Monoclinic Li2HgSiSe3Te from first principles

This crystal was derived from Ag2HgSiSe3Te (Cm) by replacing Ag by Li, then rearranging the Li and Hg atoms into a pattern of space group Cc.

Method
Structure relaxed by PBEsol in the program VASP. Also run on that structure: the hybrid HSE06 (VASP). Relaxed separately: the machine-learned potential MACE-MPA-0.

Computing times, on virtual CPUs of a shared Intel Xeon server
Method | k-points | One run
PBEsol (VASP) | 4×4×3 | not given
r2SCAN (GPAW) | 4×4×3 | 10 min on 8 CPUs
r2SCANh (VASP) | 2×2×2 | not given
HSE06 (VASP) | 2×2×2 | not given
MACE-MPA-0 | n/a | under 1 s on 1 CPU
One run is the wall time to compute the 16-atom cell from scratch, at fixed geometry with those k-points, plus any analysis of its bands, orbitals and charges, which differs between methods.

Spin-orbit coupling is left out of the properties listed below, though the crystal holds Hg and Te.

Properties
Method | Band gap (eV) | Formation energy (eV/atom) | Volume per atom (Å³) | Bulk modulus (GPa)
PBEsol | 0.91 | −0.634 | 25.37 | n/a
HSE06 | 1.88 | n/a | n/a | n/a
MACE-MPA-0 | n/a | −0.659 | 26.80 | 27

In PBEsol the gap is indirect; the valence edge is mainly Se p and Te p.

Stability
At 0 K, MACE-MPA-0 finds no imaginary vibration at the zone centre.

Structure
The crystal is monoclinic (Cc). Its primitive cell in extended XYZ format, in Å:
16
Lattice="4.5823 -3.2047 -4.2405 4.5823 -3.2047 4.2405 -5.065 -6.9044 0" pbc="T T T"
Si 0.873 -3.367 0.005
Si 2.923 -10.024 -0.005
Se 0.819 -5.66 0.143
Se 2.869 -12.317 -0.143
Se 1.959 -9.278 -1.985
Se 4.439 -5.765 2.413
Se 1.907 -9.217 1.827
Se 4.491 -5.826 -2.255
Li 2.242 -6.782 1.902
Li -0.291 -10.234 2.338
Li -1.568 -6.6 -0.154
Li 5.546 -6.353 0.154
Hg 4.405 -3.103 -2.137
Hg 1.873 -6.555 -2.104
Te 3.22 -2.479 0.251
Te 5.27 -9.136 -0.251